Monoclinic Zn2InAlGa2O8 from first principles

Zn2InAlGa2O8 was built from Zn2InAl3O8 (Cm; itself made from InGaZnO4 by substitution) by replacing 66.7% of the Al by Ga in an ordered pattern.

How was it computed?
We optimised the atoms and lattice with plane-wave PBE in VASP, keeping the symmetry. For comparison we relaxed it with the machine-learned potential MACE-MPA-0+D3(BJ).

Computing times, on virtual CPUs of a shared server
Method | k-points | One run
PBE (VASP) | 8×5×8 | 2.8 min on 6 CPUs
MACE-MPA-0+D3(BJ) | n/a | under 1 s on 1 CPU
One run is the wall time to compute the 14-atom cell from scratch, at fixed geometry with those k-points, plus any analysis of its bands, orbitals and charges, which differs between methods.

What does the calculation predict?
Band gap (eV): PBE gives 1.47
Formation energy (eV/atom): PBE gives −1.865, MACE-MPA-0+D3(BJ) gives −2.077
Volume per atom (Å³): PBE gives 11.33, MACE-MPA-0+D3(BJ) gives 11.13
Bulk modulus (GPa): MACE-MPA-0+D3(BJ) gives 172
Harmonic-mean electron mass (m_e): PBE gives 0.218

In PBE the gap is direct; the valence edge is mainly O p and Zn d.

What is known of its stability?
At 0 K, MACE-MPA-0+D3(BJ) finds no imaginary vibration in a supercell of 28 atoms. Its PBE energy of mixing from Zn2InAl3O8 and Zn2InGa3O8 in the Cm structure is −9 meV/atom.

Where are the atoms?
The crystal is monoclinic (Cm). Its primitive cell in extended XYZ format, in Å:
14
Lattice="-3.2528 0 0 0 -5.6328 0.004 1.6264 0.9913 8.6593" pbc="T T T"
O 0 -0.076 7.734
O 0 -1.979 1.159
O 0 -0.039 3.038
O 0 -1.855 5.02
O -1.626 -2.67 7.734
O -1.626 -4.557 1.121
O -1.626 -2.727 3.132
O -1.626 -4.663 5.113
Al 0 -1.877 3.089
Ga -1.626 -4.648 3.12
Ga -1.626 -2.812 0.11
Zn 0 -0.011 5.741
Zn -1.626 -2.748 5.752
In 0 -0.006 0.118